Relaxed structures: In4Al2P5Sb

One point defect at a time was put into In4Al2P5Sb: In vacancy (site 3 of 4); Al-on-In antisite (site 4 of 4); Sb interstitial. The perfect cell has 48 atoms. Its lattice was held, and the atoms relaxed.

A neutral In vacancy (site 3 of 4) in In4Al2P5Sb (P1), 48-atom cell, relaxed in r2SCAN:
47
Lattice="-8.3812 2.0778 -6.8078 2.373 8.3112 -6.7811 2.373 -8.3112 -6.7811" pbc="T T T"
Al -4.733 -0.002 -16.779
Al -4.722 4.156 -16.796
P -2.447 0.002 -16.199
P -2.443 4.152 -16.201
In -2.008 -2.072 -14.714
In -1.943 2.078 -14.72
P 0.525 2.072 -14.195
P 0.384 -2.099 -13.874
In -5.83 -2.174 -13.719
In -5.859 2.066 -13.653
In -5.878 6.249 -13.651
P -3.508 -2.077 -12.591
In 0.562 0.094 -12.576
P -3.506 2.077 -12.611
In 0.565 4.062 -12.591
P -3.528 6.236 -12.6
Sb 3.155 0 -11.528
Al -3.247 -4.156 -11.287
Al -3.256 0.001 -11.313
Al -3.242 4.155 -11.32
Al -3.258 8.312 -11.286
P -0.99 -0.003 -10.526
P -0.978 4.16 -10.537
P -1.073 -4.299 -10.363
P -1.076 8.445 -10.37
Al -7.091 0.002 -10.014
Al -7.06 4.158 -9.887
P -4.799 0.002 -9.429
P -4.749 4.157 -9.422
In -0.44 -2.144 -9.141
In -0.418 2.078 -9.115
In -0.427 6.299 -9.139
P 1.946 -6.235 -8.347
P 2.038 -2.097 -8.26
P 2.054 2.079 -8.267
P 2.054 6.255 -8.271
In -4.401 -2.08 -7.947
In -4.397 2.076 -7.93
P -2.011 -2.053 -7.099
P -2.007 2.076 -7.102
In -8.205 2.17 -6.934
P -5.893 2.075 -5.809
In -1.885 0.031 -5.573
In -1.894 4.124 -5.572
Sb 0.782 -4.157 -4.753
Sb 0.765 0.036 -4.69
Sb 0.756 4.125 -4.686

A neutral In vacancy (site 3 of 4) in In4Al2P5Sb (P1), 48-atom cell, relaxed in PBEsol:
47
Lattice="-8.3417 2.0707 -6.7689 2.3678 8.2831 -6.7494 2.3673 -8.2826 -6.7489" pbc="T T T"
Al -4.705 -0.007 -16.686
Al -4.692 4.139 -16.707
P -2.42 0.005 -16.114
P -2.414 4.138 -16.117
In -1.981 -2.063 -14.641
In -1.894 2.072 -14.649
P 0.596 2.067 -14.209
P 0.401 -2.094 -13.797
In -5.792 -2.178 -13.654
In -5.819 2.058 -13.584
In -5.843 6.233 -13.577
P -3.468 2.069 -12.561
In 0.56 4.027 -12.553
P -3.481 -2.076 -12.533
In 0.56 0.12 -12.541
P -3.5 6.22 -12.537
Sb 3.143 -0.004 -11.483
Al -3.233 0 -11.263
Al -3.223 4.14 -11.269
Al -3.209 -4.142 -11.226
Al -3.222 8.287 -11.224
P -0.968 -0.005 -10.483
P -0.959 4.148 -10.49
P -1.056 -4.35 -10.254
Al -7.057 0.003 -9.958
Al -7.036 4.142 -9.803
P -4.767 0.002 -9.38
P -4.723 4.143 -9.368
In -0.442 -2.147 -9.107
In -0.414 2.071 -9.07
In -0.429 6.288 -9.105
P 1.87 -6.213 -8.319
P 2.02 -2.096 -8.212
P 2.043 2.075 -8.219
P 2.038 6.239 -8.227
In -4.372 -2.073 -7.905
In -4.369 2.067 -7.889
P -1.992 -2.042 -7.055
P -1.99 2.07 -7.056
In -8.162 2.173 -6.903
P -5.861 2.07 -5.781
In -1.898 0.032 -5.522
In -1.911 4.11 -5.521
Sb 0.774 -4.145 -4.741
Sb 0.757 0.045 -4.67
Sb 0.743 4.1 -4.662
P -3.426 0.2 -3.513

A neutral Al-on-In antisite (site 4 of 4) in In4Al2P5Sb (P1), 48-atom cell, relaxed in r2SCAN:
48
Lattice="-8.3812 2.0778 -6.8078 2.373 8.3112 -6.7811 2.373 -8.3112 -6.7811" pbc="T T T"
Al -4.709 0.001 -16.811
Al -4.72 4.161 -16.802
P -2.408 -0.002 -16.219
P -2.424 4.172 -16.198
In -2.031 -2.09 -14.752
In -2.035 2.079 -14.741
P 0.367 -2.091 -13.932
P 0.364 2.088 -13.93
In -5.868 -2.08 -13.653
In -5.901 2.077 -13.625
In -5.869 6.236 -13.65
P -3.513 -2.079 -12.606
P -3.533 2.076 -12.603
P -3.516 6.229 -12.6
In 0.576 -0.001 -12.479
In 0.572 4.181 -12.474
Sb 3.159 0.003 -11.47
Al -3.265 -4.149 -11.3
Al -3.273 0.001 -11.308
Al -3.269 4.147 -11.303
Al -3.237 8.311 -11.322
P -1.02 -4.135 -10.472
P -1.024 0 -10.49
P -1.024 4.136 -10.475
Al -7.119 0.024 -10.056
Al -7.108 4.121 -10.048
P -4.826 0.011 -9.445
P -4.811 4.128 -9.43
In -0.388 -6.247 -9.142
In -0.405 -2.056 -9.072
In -0.41 2.058 -9.073
In -0.385 6.246 -9.143
P 2.072 -6.236 -8.274
P 2.078 -2.074 -8.267
P 2.068 2.076 -8.261
P 2.072 6.236 -8.271
In -4.392 -2.05 -7.95
In -4.384 2.059 -7.944
P -2.01 -1.961 -7.052
P -2.005 1.968 -7.046
In -8.242 2.079 -6.866
P -5.888 2.083 -5.817
Al -1.819 0.002 -5.707
In -1.791 4.133 -5.685
Sb 0.783 -4.157 -4.696
Sb 0.649 -0.001 -4.739
Sb 0.794 4.151 -4.686
P -3.308 0 -3.829

A neutral Al-on-In antisite (site 4 of 4) in In4Al2P5Sb (P1), 48-atom cell, relaxed in PBEsol:
48
Lattice="-8.3417 2.0707 -6.7689 2.3678 8.2831 -6.7494 2.3673 -8.2826 -6.7489" pbc="T T T"
Al -4.679 0.002 -16.721
Al -4.69 4.147 -16.712
P -2.384 -0.002 -16.134
P -2.399 4.158 -16.113
In -2.01 -2.082 -14.68
In -2.014 2.073 -14.669
P 0.378 -2.083 -13.863
P 0.375 2.082 -13.861
In -5.834 -2.073 -13.582
In -5.867 2.07 -13.553
In -5.836 6.215 -13.579
P -3.487 -2.072 -12.548
P -3.507 2.069 -12.544
P -3.49 6.209 -12.542
In 0.576 0 -12.418
In 0.574 4.167 -12.413
Sb 3.149 0.004 -11.417
Al -3.254 0.001 -11.255
Al -3.221 8.283 -11.267
Al -3.247 -4.136 -11.248
Al -3.25 4.134 -11.25
P -1.006 -4.121 -10.418
P -1.011 0.001 -10.435
P -1.01 4.123 -10.421
Al -7.083 0.025 -9.999
Al -7.071 4.105 -9.99
P -4.795 0.011 -9.392
P -4.78 4.113 -9.376
In -0.379 -6.225 -9.097
In -0.375 6.225 -9.098
In -0.396 -2.049 -9.028
In -0.4 2.052 -9.029
P 2.062 -6.214 -8.229
P 2.068 -2.066 -8.221
P 2.058 2.068 -8.216
P 2.063 6.215 -8.227
In -4.366 -2.044 -7.911
In -4.356 2.053 -7.904
P -1.994 -1.959 -7.019
P -1.988 1.968 -7.014
In -8.203 2.073 -6.827
P -5.857 2.075 -5.791
Al -1.815 0.002 -5.679
In -1.783 4.121 -5.656
Sb 0.781 -4.143 -4.674
Sb 0.644 -0.001 -4.718
Sb 0.792 4.136 -4.663
P -3.294 0 -3.8

A neutral Sb interstitial in In4Al2P5Sb (P1), 48-atom cell, relaxed in r2SCAN:
49
Lattice="-8.3812 2.0778 -6.8078 2.373 8.3112 -6.7811 2.373 -8.3112 -6.7811" pbc="T T T"
Al -4.761 -0.004 -16.683
Al -4.713 4.281 -16.675
P -2.457 -0.011 -16.098
P -2.436 4.202 -16.1
In -2.038 -2.079 -14.679
In -2.058 2.082 -14.684
P 0.366 -2.092 -13.92
P 0.347 2.093 -13.919
In -5.812 -2.184 -13.655
In -5.837 2.078 -13.681
In -5.822 6.316 -13.686
P -3.542 2.072 -12.568
P -3.505 6.243 -12.56
P -3.515 -2.049 -12.549
In 0.599 -0.001 -12.524
In 0.538 4.172 -12.478
Sb -5.422 9.489 -12.524
Al -3.253 0.017 -11.269
Al -3.318 4.149 -11.325
Sb 3.092 0.09 -11.221
Al -3.245 -3.99 -11.138
Al -3.245 8.272 -11.148
P -0.973 0.009 -10.493
P -1.095 4.076 -10.541
P -0.999 -4.032 -10.448
P -0.989 8.269 -10.445
Al -7.054 -0.083 -10.267
Al -7.087 4.329 -10.219
P -4.85 4.237 -9.46
P -4.829 -0.006 -9.441
In -0.524 -6.179 -9.182
In -0.51 6.13 -9.194
In -0.447 2.082 -9.068
In -0.345 -2.024 -9.048
P 1.946 5.916 -8.702
P 1.962 -6.013 -8.569
P 2.066 -2.133 -8.154
P 2.025 2.104 -8.211
In -4.663 2.135 -7.962
In -4.402 -2.021 -7.901
P -2.177 2.093 -7.172
P -2.007 -2.04 -7.109
In -1.834 0.053 -5.696
In -1.854 4.136 -5.704
P -5.522 2.199 -5.423
Sb 0.782 -4.264 -4.818
Sb 0.783 0.059 -4.752
Sb 0.76 4.331 -4.819
In 0.383 -0.021 -1.452

A neutral Sb interstitial in In4Al2P5Sb (P1), 48-atom cell, relaxed in PBEsol:
49
Lattice="-8.3417 2.0707 -6.7689 2.3678 8.2831 -6.7494 2.3673 -8.2826 -6.7489" pbc="T T T"
Al -4.733 0.018 -16.604
Al -4.682 4.289 -16.577
P -2.433 -0.005 -16.03
P -2.411 4.186 -16.012
In -2.022 -2.062 -14.61
In -2.041 2.072 -14.612
P 0.373 -2.087 -13.851
P 0.354 2.088 -13.849
In -5.778 -2.182 -13.582
In -5.8 2.059 -13.611
In -5.779 6.279 -13.615
P -3.491 -2.039 -12.491
In 0.6 -0.002 -12.465
P -3.516 2.062 -12.506
P -3.475 6.222 -12.496
Sb -5.403 9.412 -12.461
In 0.526 4.162 -12.417
Al -3.306 4.133 -11.266
Al -3.233 0.017 -11.209
Sb 3.082 0.118 -11.178
Al -3.24 -3.981 -11.091
Al -3.201 8.233 -11.086
P -1.086 4.058 -10.48
P -0.997 -4.021 -10.399
P -0.957 0.007 -10.44
P -0.956 8.235 -10.383
Al -7.007 -0.075 -10.214
Al -7.049 4.341 -10.168
P -4.796 0 -9.379
P -4.823 4.221 -9.398
In -0.523 -6.156 -9.137
In -0.493 6.101 -9.138
In -0.335 -2.02 -9.01
In -0.44 2.071 -9.021
P 1.953 5.884 -8.654
P 1.952 -5.986 -8.533
P 2.011 2.087 -8.163
P 2.057 -2.134 -8.113
In -4.373 -2.013 -7.861
In -4.643 2.128 -7.912
P -1.987 -2.031 -7.075
P -2.168 2.081 -7.138
In -1.818 0.054 -5.667
In -1.856 4.115 -5.678
P -5.484 2.172 -5.395
Sb 0.768 -4.24 -4.8
Sb 0.751 4.342 -4.812
Sb 0.786 0.075 -4.723
In 0.389 -0.014 -1.451
